Relaxed structures: MgPb4Se3Te2

Shear strain was applied to MgPb4Se3Te2 between [100] and [010]. The strain is the decrease of the right angle between them, in hundredths of a radian. Indices refer to the conventional cell of the ordered crystal (Cm). Only the atoms relaxed in the strained cells.

MgPb4Se3Te2 (Cm), +0.75% shear strain between [100] and [010], relaxed in PBE (VASP):
10
Lattice="0.0088 3.1689 -6.9621 -0.0149 -3.1689 -6.9621 -6.9423 -0.026 6.9624" pbc="T T T"
Pb -1.46 -0.004 -9.735
Se -4.113 -0.014 -8.348
Pb -2.867 -0.01 -5.543
Se -5.457 -0.005 -3.961
Se -1.587 -0.008 -2.665
Mg -4.109 -0.012 -1.593
Te -6.726 -0.028 -0.079
Pb -6.865 3.14 -0.061
Te -2.903 -0.009 1.176
Pb -5.585 -0.037 2.963

MgPb4Se3Te2 (Cm), +1.5% shear strain between [100] and [010], relaxed in PBE (VASP):
10
Lattice="0.0207 3.1689 -6.9621 -0.0268 -3.169 -6.9621 -6.9423 -0.0521 6.9624" pbc="T T T"
Pb -1.461 -0.007 -9.735
Se -4.113 -0.029 -8.348
Pb -2.868 -0.02 -5.544
Se -5.456 -0.01 -3.961
Se -1.587 -0.017 -2.665
Mg -4.109 -0.024 -1.593
Te -6.726 -0.056 -0.079
Pb -6.854 3.111 -0.061
Te -2.903 -0.019 1.177
Pb -5.586 -0.074 2.963

MgPb4Se3Te2 (Cm), +2.25% shear strain between [100] and [010], relaxed in PBE (VASP):
10
Lattice="0.0326 3.1689 -6.9621 -0.0387 -3.169 -6.9621 -6.9423 -0.0781 6.9624" pbc="T T T"
Pb -1.463 -0.018 -9.735
Se -4.112 -0.041 -8.348
Pb -2.868 -0.029 -5.546
Se -5.452 -0.015 -3.96
Se -1.586 -0.018 -2.664
Mg -4.108 -0.032 -1.592
Te -6.724 -0.08 -0.08
Pb -6.845 3.083 -0.062
Te -2.902 -0.027 1.177
Pb -5.589 -0.122 2.962
